Fe4Ni (I4/m)

The starting structure is that of Fe (Im-3m), with 1/5 of the Fe replaced by Ni in one ordered arrangement.

Method
The geometry is from PBE (420 eV cutoff) under symmetry constraints. Single-point runs followed with r2SCAN+rVV10. Values from the machine-learned potential PET-OMat-S follow a separate relaxation.

Computing times, on virtual CPUs of a shared Intel Xeon (Granite Rapids) server
Method | k-points | One run
PBE | 15×15×15 | 67 s on 16 CPUs
r2SCAN+rVV10 | 15×15×15 | 2.9 min on 8 CPUs
PET-OMat-S | n/a | under 1 s on 1 CPU
One run is the wall time to compute the 5-atom cell from scratch, at fixed geometry with those k-points, plus any analysis of its bands, orbitals and charges, which differs between methods.

The density of states is a broadened average over interpolated bands, and can be 20% or more from the value at the Fermi level itself. Bulk Fe4Ni was computed with parallel spins. At its relaxed geometry under PBE, the lower of two antiparallel starts ends about 65 meV per magnetic atom higher, and no other order was tried.

Structure
Tetragonal, I4/m (No. 87), with a = 6.369 Å, c = 2.878 Å
Fe 8h (0.398, 0.198, 0)
Ni 2a (0, 0, 0)

Properties
Property | PBE | PET-OMat-S | r2SCAN+rVV10
Formation energy (eV/atom) | 0.015 | 0.020 | n/a
Spin moment per atom (μB) | 2.22 | n/a | 2.39
Volume per atom (Å³) | 11.67 | 11.57 | n/a
Bulk modulus (GPa) | n/a | 158 | n/a
Density of states at E_F (states/eV per atom) | 0.88 | n/a | 0.62

It has no band gap in PBE, and the states at the Fermi level are mainly Fe d and Ni d.

Stability
At 0 K, PET-OMat-S finds no imaginary vibration in a supercell of 40 atoms.